Relaxed structures: Ca2AsPS6

In Ca2AsPS6, every Ca atom was replaced by Mg, Sr or Ba. Each began in the structure of Ca2AsPS6, and the atoms and the lattice relaxed within its symmetry.

Ca2AsPS6 (R3), relaxed in rVV10 (our DFT code):
{"group": "R3", "cell": {"a": 6.589, "c": 19.51}, "sites": [["As", "3a", 0, 0, 0.4408], ["Ca", "3a", 0, 0, 0.1777], ["Ca", "3a", 0, 0, 0.8223], ["P", "3a", 0, 0, 0.5621], ["S", "9b", 0.0034, 0.6393, 0.7437], ["S", "9b", 0.0177, 0.3805, 0.2554]]}

Ca2AsPS6 (R3), relaxed in r2SCAN+D3(BJ) (VASP):
{"group": "R3", "cell": {"a": 6.546, "c": 19.507}, "sites": [["As", "3a", 0, 0, 0.4421], ["Ca", "3a", 0, 0, 0.1777], ["Ca", "3a", 0, 0, 0.8224], ["P", "3a", 0, 0, 0.5608], ["S", "9b", 0.021, 0.3839, 0.2539], ["S", "9b", 0.0324, 0.6971, 0.0784]]}

Ca2AsPS6 (R3), relaxed in HSE06+D3(BJ) (our DFT code):
{"group": "R3", "cell": {"a": 6.483, "c": 18.993}, "sites": [["As", "3a", 0, 0, 0.5593], ["Ca", "3a", 0, 0, 0.1809], ["Ca", "3a", 0, 0, 0.8187], ["P", "3a", 0, 0, 0.4384], ["S", "9b", 0.0387, 0.7018, 0.5898], ["S", "9b", 0.0526, 0.3487, 0.0778]]}

Ca2AsPS6 (R3), relaxed in rev-vdW-DF2 (CP2K):
{"group": "R3", "cell": {"a": 6.561, "c": 19.325}, "sites": [["As", "3a", 0, 0, 0.5595], ["Ca", "3a", 0, 0, 0.1805], ["Ca", "3a", 0, 0, 0.8193], ["P", "3a", 0, 0, 0.4378], ["S", "9b", 0.0385, 0.6965, 0.5903], ["S", "9b", 0.0507, 0.3473, 0.0773]]}

Mg2AsPS6 (R3), relaxed in r2SCAN+D3(BJ) (VASP):
{"group": "R3", "cell": {"a": 6.106, "c": 19.421}, "sites": [["As", "3a", 0, 0, 0.4421], ["Mg", "3a", 0, 0, 0.1666], ["Mg", "3a", 0, 0, 0.8328], ["P", "3a", 0, 0, 0.5598], ["S", "9b", 0.0007, 0.3227, 0.5841], ["S", "9b", 0.0098, 0.6753, 0.7487]]}

Mg2AsPS6 (R3), relaxed in HSE06+D3(BJ) (our DFT code):
{"group": "R3", "cell": {"a": 6.053, "c": 18.991}, "sites": [["As", "3a", 0, 0, 0.5591], ["Mg", "3a", 0, 0, 0.1672], ["Mg", "3a", 0, 0, 0.8329], ["P", "3a", 0, 0, 0.4394], ["S", "9b", 0.0019, 0.657, 0.5862], ["S", "9b", 0.0095, 0.3415, 0.0809]]}

Sr2AsPS6 (R3), relaxed in r2SCAN+D3(BJ) (VASP):
{"group": "R3", "cell": {"a": 6.706, "c": 19.507}, "sites": [["As", "3a", 0, 0, 0.5572], ["P", "3a", 0, 0, 0.4394], ["S", "9b", 0.0994, 0.7524, 0.5863], ["S", "9b", 0.1031, 0.3388, 0.081], ["Sr", "3a", 0, 0, 0.2101], ["Sr", "3a", 0, 0, 0.7914]]}

Sr2AsPS6 (R3), relaxed in HSE06+D3(BJ) (our DFT code):
{"group": "R3", "cell": {"a": 6.636, "c": 19.099}, "sites": [["As", "3a", 0, 0, 0.4418], ["P", "3a", 0, 0, 0.5611], ["S", "9b", 0.0029, 0.4338, 0.2536], ["S", "9b", 0.0159, 0.5827, 0.7458], ["Sr", "3a", 0, 0, 0.2091], ["Sr", "3a", 0, 0, 0.7898]]}

Ba2AsPS6 (R3), unstable to distortion according to a learned potential, relaxed in r2SCAN+D3(BJ) (VASP):
{"group": "R3", "cell": {"a": 6.783, "c": 19.61}, "sites": [["As", "3a", 0, 0, 0.4466], ["Ba", "3a", 0, 0, 0.2302], ["Ba", "3a", 0, 0, 0.7418], ["P", "3a", 0, 0, 0.5635], ["S", "9b", 0.0045, 0.4922, 0.2564], ["S", "9b", 0.0151, 0.5209, 0.7496]]}

Ba2AsPS6 (R3), unstable to distortion according to a learned potential, relaxed in HSE06+D3(BJ) (our DFT code):
{"group": "R3", "cell": {"a": 6.703, "c": 19.174}, "sites": [["As", "3a", 0, 0, 0.445], ["Ba", "3a", 0, 0, 0.2322], ["Ba", "3a", 0, 0, 0.7468], ["P", "3a", 0, 0, 0.5631], ["S", "9b", 0.0006, 0.4911, 0.2562], ["S", "9b", 0.0181, 0.5215, 0.7481]]}

Ba2AsPS6 (R3), unstable to distortion according to a learned potential, relaxed in rev-vdW-DF2 (CP2K):
{"group": "R3", "cell": {"a": 6.852, "c": 19.594}, "sites": [["As", "3a", 0, 0, 0.445], ["Ba", "3a", 0, 0, 0.2321], ["Ba", "3a", 0, 0, 0.7452], ["P", "3a", 0, 0, 0.5635], ["S", "9b", 0.0035, 0.4881, 0.2569], ["S", "9b", 0.0188, 0.5284, 0.7478]]}

Ba2AsPS6 (R3), held on the lattice of Ca2AsPS6, relaxed in rVV10 (our DFT code):
{"group": "R3", "cell": {"a": 6.589, "c": 19.51}, "sites": [["As", "3a", 0, 0, 0.4451], ["Ba", "3a", 0, 0, 0.233], ["Ba", "3a", 0, 0, 0.7466], ["P", "3a", 0, 0, 0.5637], ["S", "9b", 0.0275, 0.5066, 0.7476], ["S", "9b", 0.1674, 0.8252, 0.5895]]}

Ba2AsPS6 (R3), held on the lattice of Ca2AsPS6, relaxed in r2SCAN+D3(BJ) (VASP):
{"group": "R3", "cell": {"a": 6.546, "c": 19.507}, "sites": [["As", "3a", 0, 0, 0.4464], ["Ba", "3a", 0, 0, 0.2324], ["Ba", "3a", 0, 0, 0.7435], ["P", "3a", 0, 0, 0.5633], ["S", "9b", 0.0238, 0.5113, 0.749], ["S", "9b", 0.1693, 0.8301, 0.5892]]}

Ba2AsPS6 (R3), held on the lattice of Ca2AsPS6, relaxed in HSE06+D3(BJ) (our DFT code):
{"group": "R3", "cell": {"a": 6.483, "c": 18.998}, "sites": [["As", "3a", 0, 0, 0.5557], ["Ba", "3a", 0, 0, 0.2495], ["Ba", "3a", 0, 0, 0.7651], ["P", "3a", 0, 0, 0.4372], ["S", "9b", 0.0092, 0.5045, 0.7447], ["S", "9b", 0.1799, 0.3598, 0.5862]]}
